Relaxed structures: WMo3S8

In WMo3S8, every W atom was replaced by Ti, V or Re. Each began in the structure of WMo3S8, and the atoms and the lattice relaxed within its symmetry.

VMo3S8 (P-6m2), relaxed in PBE+D3(BJ) (GPAW) (doubtful):
{"group": "P-6m2", "cell": {"a": 3.146, "c": 23.826}, "sites": [["Mo", "1a", 0, 0, 0], ["Mo", "2h", "1/3", "2/3", 0.2529], ["S", "2g", 0, 0, 0.1872], ["S", "2g", 0, 0, 0.3186], ["S", "2h", "1/3", "2/3", 0.0658], ["S", "2h", "1/3", "2/3", 0.4379], ["V", "1b", 0, 0, 0.5]]}
